Computed properties of LaYAgZn (P4mm)

The starting structure is a calculated one from the Alexandria database (agm005182589).

The geometry is from r2SCAN (our DFT code, 500 eV cutoff) under symmetry constraints. Values from PBEsol (our DFT code) follow a separate relaxation.

Computing times, on virtual CPUs of a shared AMD EPYC server
Method | k-points | One run
r2SCAN (our DFT code) | 10×10×5 | 42 s on 1 CPU
r2SCAN (VASP) | 10×10×5 | not given
PBEsol (our DFT code) | 10×10×5 | 25 s on 1 CPU
TPSS (VASP) | 10×10×5 | not given
SCAN+rVV10 (VASP) | 10×10×5 | not given
HSE06 (our DFT code) | 8×8×4 | 93 s on 2 CPUs
One run is the wall time to compute the 4-atom cell from scratch, at fixed geometry with those k-points, plus any analysis of its bands, orbitals and charges, which differs between methods.

The plasma energy is the unscreened one, from the bands' slopes on the Fermi surface, which was sampled on a fine grid of its own, and not on the k-mesh. It is not the plasmon's energy, which is shifted by transitions between bands. Among metals that have been measured, Drude fits to optical data mostly come within 10% of such values for simple and noble metals. They are up to about 40% lower for transition metals and their compounds, and lower still for strongly correlated ones. The mean over directions is a root mean square. The product ρλ of resistivity and mean free path follows from the Fermi surface alone, which was sampled on a fine grid of its own, and not on the k-mesh. It assumes one mean free path λ for all electrons, and gives neither ρ nor λ by itself. The smaller it is, the less resistivity a thin film's or wire's surfaces add. As a guide to real films it is rough: among metals that have been measured, fits to resistivity against thickness match it for some, and are larger for most, at times tenfold. The mean over directions is a harmonic one.

{"space_group": "P4mm (No. 99)", "abc_angstrom": [3.666, 3.666, 7.45], "angles": [90, 90, 90], "sites": [["Zn", "1b", 0.5, 0.5, 0.2648], ["Y", "1a", 0, 0, 0.4845], ["Ag", "1b", 0.5, 0.5, 0.7121], ["La", "1a", 0, 0, 0.9997]]}

Formation energy (eV/atom): r2SCAN gives −0.332, PBEsol gives −0.303
Volume per atom (Å³): r2SCAN gives 25.03, PBEsol gives 23.98
Drude plasma energy (mean over directions), in eV: r2SCAN gives 3.52, PBEsol gives 3.54
Resistivity times mean free path, ρλ (mean over directions), in 10⁻¹⁶ Ω m²: r2SCAN gives 15.8, PBEsol gives 16.3

It has no band gap in r2SCAN. It has none in HSE06 either.

At 0 K, PBEsol finds an imaginary vibration in a supercell of 128 atoms, which may only come from too few k-points.